Relaxed structures: CuAlO2

In CuAlO2, every Al atom was replaced by Sc, Ga or In. Each began in the structure of CuAlO2, and the atoms and the lattice relaxed within its symmetry.

CuScO2 (P-6m2), unstable to distortion according to a learned potential, relaxed in PBEsol (Quantum ESPRESSO):
{"group": "P-6m2", "cell": {"a": 3.617, "c": 4.23}, "sites": [["Cu", "1f", "2/3", "1/3", 0.5], ["O", "1b", 0, 0, 0.5], ["O", "1e", "2/3", "1/3", 0], ["Sc", "1a", 0, 0, 0]]}

CuInO2 (P3m1), relaxed in PBEsol (Quantum ESPRESSO):
{"group": "P3m1", "cell": {"a": 3.419, "c": 5.325}, "sites": [["Cu", "1c", "2/3", "1/3", 0.9642], ["In", "1a", 0, 0, 0.5147], ["O", "1a", 0, 0, 0.9098], ["O", "1c", "2/3", "1/3", 0.3719]]}

CuGaO2 (P3m1), held on the lattice of CuAlO2, relaxed in PBEsol (Quantum ESPRESSO):
{"group": "P3m1", "cell": {"a": 3.045, "c": 5.44}, "sites": [["Cu", "1c", "2/3", "1/3", 0.0152], ["Ga", "1a", 0, 0, 0.5181], ["O", "1a", 0, 0, 0.8455], ["O", "1c", "2/3", "1/3", 0.3818]]}
